Relaxed structures: WPbO4

In WPbO4, one W atom in 4 was replaced by V, Te or Bi. All runs used one cell of 24 atoms, in which the atoms and the lattice relaxed.

WPbO4 (P213), relaxed in LDA (SIESTA):
{"group": "P2_13", "cell": {"a": 7.126}, "sites": [["O", "4a", 0.1884, 0.6884, 0.8116], ["O", "12b", 0.0473, 0.6193, 0.2148], ["Pb", "4a", 0.1312, 0.3688, 0.6312], ["W", "4a", 0.1656, 0.1656, 0.1656]]}

V substituting for W in WPbO4 (P213), 1 in 4, spin-polarized, relaxed in r2SCAN (VASP):
{"group": "R3", "cell": {"a": 10.344, "c": 12.567}, "sites": [["O", "3a", 0, 0, 0.3006], ["O", "9b", 0.0113, 0.5938, 0.631], ["O", "9b", 0.048, 0.8613, 0.7364], ["O", "9b", 0.1143, 0.3661, 0.5638], ["O", "9b", 0.157, 0.0035, 0.1136], ["O", "9b", 0.1876, 0.725, 0.1852], ["Pb", "3a", 0, 0, 0.8636], ["Pb", "9b", 0.0996, 0.3961, 0.0483], ["V", "3a", 0, 0, 0.1594], ["W", "9b", 0.0548, 0.6041, 0.2804]]}

V substituting for W in WPbO4 (P213), 1 in 4, spin-polarized, relaxed in PBEsol (VASP):
{"group": "R3", "cell": {"a": 10.304, "c": 12.479}, "sites": [["O", "3a", 0, 0, 0.3001], ["O", "9b", 0.0168, 0.5949, 0.6308], ["O", "9b", 0.0461, 0.8602, 0.7381], ["O", "9b", 0.1092, 0.3645, 0.5638], ["O", "9b", 0.1597, 0.0085, 0.1113], ["O", "9b", 0.1852, 0.7237, 0.1849], ["Pb", "3a", 0, 0, 0.8664], ["Pb", "9b", 0.1004, 0.3972, 0.0482], ["V", "3a", 0, 0, 0.1581], ["W", "9b", 0.0534, 0.6015, 0.2813]]}

Te substituting for W in WPbO4 (P213), 1 in 4, relaxed in r2SCAN (VASP):
{"group": "R3", "cell": {"a": 10.479, "c": 12.75}, "sites": [["O", "3a", 0, 0, 0.3096], ["O", "9b", 0.0088, 0.5925, 0.6334], ["O", "9b", 0.0482, 0.8626, 0.7309], ["O", "9b", 0.1225, 0.3683, 0.563], ["O", "9b", 0.1719, 0.0161, 0.1199], ["O", "9b", 0.1828, 0.7253, 0.1826], ["Pb", "3a", 0, 0, 0.8522], ["Pb", "9b", 0.0991, 0.3976, 0.0494], ["Te", "3a", 0, 0, 0.1657], ["W", "9b", 0.0535, 0.6066, 0.2783]]}

Te substituting for W in WPbO4 (P213), 1 in 4, relaxed in PBEsol (VASP):
{"group": "R3", "cell": {"a": 10.462, "c": 12.669}, "sites": [["O", "3a", 0, 0, 0.3106], ["O", "9b", 0.0149, 0.5941, 0.6338], ["O", "9b", 0.0483, 0.863, 0.7318], ["O", "9b", 0.1182, 0.3673, 0.5625], ["O", "9b", 0.1768, 0.0235, 0.1182], ["O", "9b", 0.1798, 0.7243, 0.1824], ["Pb", "3a", 0, 0, 0.8533], ["Pb", "9b", 0.0991, 0.3964, 0.0497], ["Te", "3a", 0, 0, 0.1644], ["W", "9b", 0.0517, 0.6038, 0.2788]]}

Bi substituting for W in WPbO4 (P213), 1 in 4, spin-polarized, relaxed in r2SCAN (VASP) (doubtful):
{"group": "R3", "cell": {"a": 10.366, "c": 12.671}, "sites": [["Bi", "3a", 0, 0, 0.1517], ["O", "3a", 0, 0, 0.3139], ["O", "9b", 0.0003, 0.424, 0.2382], ["O", "9b", 0.0495, 0.5941, 0.6328], ["O", "9b", 0.147, 0.7297, 0.1814], ["O", "9b", 0.1628, 0.6708, 0.3985], ["O", "9b", 0.1812, 0.4594, 0.7713], ["Pb", "3a", 0, 0, 0.85], ["Pb", "9b", 0.0954, 0.3956, 0.0544], ["W", "9b", 0.0434, 0.6058, 0.2849]]}

Bi substituting for W in WPbO4 (P213), 1 in 4, spin-polarized, relaxed in PBEsol (VASP):
{"group": "R3", "cell": {"a": 10.201, "c": 12.599}, "sites": [["Bi", "3a", 0, 0, 0.1446], ["O", "3a", 0, 0, 0.3079], ["O", "9b", 0.0066, 0.4204, 0.2405], ["O", "9b", 0.0516, 0.5892, 0.6316], ["O", "9b", 0.1413, 0.7249, 0.1829], ["O", "9b", 0.1661, 0.6822, 0.4006], ["O", "9b", 0.1857, 0.4521, 0.7624], ["Pb", "3a", 0, 0, 0.852], ["Pb", "9b", 0.0966, 0.4025, 0.0577], ["W", "9b", 0.0393, 0.6019, 0.2895]]}

Bi substituting for W in WPbO4 (P213), 1 in 4, spin-polarized, relaxed in LDA (SIESTA) (doubtful):
{"group": "R3", "cell": {"a": 9.838, "c": 12.536}, "sites": [["Bi", "3a", 0, 0, 0.1373], ["O", "3a", 0, 0, 0.3042], ["O", "9b", 0.0173, 0.4225, 0.2435], ["O", "9b", 0.0636, 0.5836, 0.6293], ["O", "9b", 0.1293, 0.727, 0.1829], ["O", "9b", 0.1752, 0.7089, 0.3982], ["O", "9b", 0.1858, 0.4331, 0.762], ["Pb", "3a", 0, 0, 0.8541], ["Pb", "9b", 0.0945, 0.4164, 0.0587], ["W", "9b", 0.0351, 0.603, 0.2936]]}
